BaMn3O6 (C2/m)

The starting structure is Materials Project mp-30153.

VASP relaxed the atoms and the lattice in PBE+U, with PBE PAW potentials (O, Mn_pv, Ba_sv_GW), a 520 eV cutoff, Gaussian smearing of 0.05 eV, U = 3.9 eV on Mn d and 6×4×6 k-points along the computed cell's own vectors. r2SCAN was run once at that geometry, with no U, from the same starting spins. The spins are collinear and spin–orbit coupling is left out, so no moment has an orbital part. An atom's moment is the part within a sphere round it, so the atoms' moments needn't add up to the cell's. In a test, such moments on V to Ni lay typically 0.2 to 0.4 μB from measured ordered moments. In a test, a search of spin orders like the one below ended with antiparallel spins for three in four known antiferromagnets, and with parallel ones for seven in eight ferromagnets.

Computing times, on virtual CPUs of a shared Intel Xeon server
Method | k-points | Work | Runs | Total CPU time
PBE+U (VASP) | 6×4×6 | 1 cell of 20 atoms, relaxed | 6 | 7.9 h
r2SCAN (VASP) | 6×4×6 | 1 cell of 20 atoms, fixed geometry | 1 | 2.4 h
A total includes any relaxation, mostly from another method's geometry, and further runs for band edges, spin states, other properties or references, whose cells and meshes can differ.

In a metal, r2SCAN tends to overstate moments. The PBE+U formation energy is against the pure elements, each relaxed by the same method but with no U on Mn. It includes the fitted corrections of Wang et al. (2021) that the Materials Project uses: −0.687 eV for each O and −1.668 eV for each Mn. In a test on known compounds, such values lay typically 0.05 eV per atom from measured enthalpies, and over 0.18 in one case of ten. It doesn't show whether the crystal is stable against other compounds.

The crystal is monoclinic (C2/m). Its 20-atom cell in POSCAR format:
BaMn3O6
1.0
0 4.0484 0
-0.8222 0 5.7087
10.6172 -2.0242 -0.0311
O Mn Ba
12 6 2
Direct
0.5 0 0
0.5 0.5 0
0.6448 0.5702 0.2896
0.3552 0.4298 0.7104
0.643 0.0585 0.286
0.357 0.9415 0.714
0.0627 0.7791 0.1253
0.9373 0.2209 0.8747
0.2269 0.3605 0.4537
0.7731 0.6395 0.5463
0.77 0.1354 0.54
0.23 0.8646 0.46
0.5638 0.7835 0.1275
0.4362 0.2165 0.8725
0.706 0.85 0.4119
0.294 0.15 0.5881
0.2947 0.6508 0.5895
0.7053 0.3492 0.4105
0.0667 0.285 0.1334
0.9333 0.715 0.8666

Spin moments in μB, in the same order of atoms:
PBE+U: −0.13 −0.12 −0.05 −0.05 −0.07 −0.07 −0.14 −0.14 −0.12 −0.12 −0.14 −0.14 3.89 3.89 3.69 3.69 3.83 3.83 0.00 0.00
r2SCAN: −0.03 −0.02 0.03 0.03 0.02 0.02 −0.02 −0.02 −0.03 −0.03 −0.04 −0.04 3.64 3.64 3.46 3.46 3.63 3.63 0.00 0.00

Net spin moment of the 20-atom cell: PBE+U gives 22.00 μB, r2SCAN gives 21.99 μB
Formation energy: PBE+U gives −2.212 eV/atom
Volume: PBE+U gives 12.26 Å³ per atom

In PBE+U the state given has parallel spins, and no gap or one of under 0.1 eV. Its spins started with sizes of 5 μB on Mn. The crystal was first relaxed from a start with parallel spins, and two other patterns of signs were then tried at that geometry. The first state is the one given. The nearest other had antiparallel spins that don't cancel, with a net moment of 7.64 μB for this cell, and lay 20 meV per atom of Mn above it. An order that wasn't tried may lie lower. The relaxation kept the symmetry of the atoms and their starting spins. Any distortions of under 0.02 Å were then averaged out.